Relaxed structures: InBiPBr

Biaxial strain was applied to a sheet of InBiPBr in its plane. Positive strain is tensile. Only the atoms relaxed in the strained cells.

A sheet of InBiPBr, +1% biaxial strain in its plane, relaxed in PBEsol (GPAW):
4
Lattice="4.0433 0 0 -2.0217 3.5016 0 0 0 17.9328" pbc="T T F"
Bi 0 2.334 6.591
P 0 0 8.025
In 2.022 1.167 9.724
Br 0 2.334 11.428

A sheet of InBiPBr, +2% biaxial strain in its plane, relaxed in PBEsol (GPAW):
4
Lattice="4.0834 0 0 -2.0417 3.5363 0 0 0 17.9328" pbc="T T F"
Bi 0 2.358 6.615
P 0 0 8.029
In 2.042 1.179 9.72
Br 0 2.358 11.404

A sheet of InBiPBr, +4% biaxial strain in its plane, relaxed in PBEsol (GPAW):
4
Lattice="4.1634 0 0 -2.0817 3.6056 0 0 0 17.9328" pbc="T T F"
Bi 0 2.404 6.662
P 0 0 8.036
In 2.082 1.202 9.712
Br 0 2.404 11.357
